Monoclinic HfGeO4 from first principles

This crystal was built from HfZrO4 (P21/m; itself made from HfO2 by substitution) by replacing Zr by Ge.

Method
PBE: plane-wave DFT (VASP), gave the structure
HSE06@PBE: hybrid DFT (GPAW), at the PBE geometry

Computing times, on virtual CPUs of a shared server
Method | k-points | One run
PBE (VASP) | 4×7×4 | not given
HSE06@PBE (GPAW) | 3×4×3 | 5.4 min on 4 CPUs
One run is the wall time to compute the 12-atom cell from scratch, at fixed geometry with those k-points, plus any analysis of its bands, orbitals and charges, which differs between methods.

An atom moved by 0.8 Å as the cell relaxed, so its bonds may not be those that it was built with. The cell's proportions changed by 30% as it relaxed. A machine-learned potential finds that this structure, once disturbed, distorts and gains at least 31 meV per atom.

Structure
The crystal is monoclinic, P21/m (No. 11), with a = 5.861 Å, b = 3.695 Å, c = 7.003 Å, β = 111.8°. Its sites are O 2e (0.850, 1/4, 0.363), 2e (0.371, 1/4, 0.470), 2e (0.388, 1/4, 0.039), 2e (0.086, 3/4, 0.175); Ge 2e (0.280, 3/4, 0.448); Hf 2e (0.759, 1/4, 0.066). Hf has 7 O at 1.95 to 2.57 Å; Ge has 5 O at 1.75 to 1.91 Å.

Properties
Property | PBE | HSE06@PBE
Band gap (eV) | 3.39 | 5.15
Formation energy (eV/atom) | −2.495 | n/a
Volume per atom (Å³) | 11.74 | n/a
Harmonic-mean electron mass (m_e) | 0.467 | n/a
Long-wavelength refractive index | 2.07 | n/a
Highest TO phonon at Γ (cm⁻¹) | 853 | n/a

In PBE the gap is indirect; the valence edge is mainly O p; the conduction edge is mainly Ge s and O s. The machine-learned potential MACE-MPA-0 has no result, as it relaxes the parent to another structure.

Experiment
A sample of this composition has been made, with a cell that fits I41/a (quoted by Shwetha et al., 2014).

Stability
At 0 K, PBE finds it unstable against strain.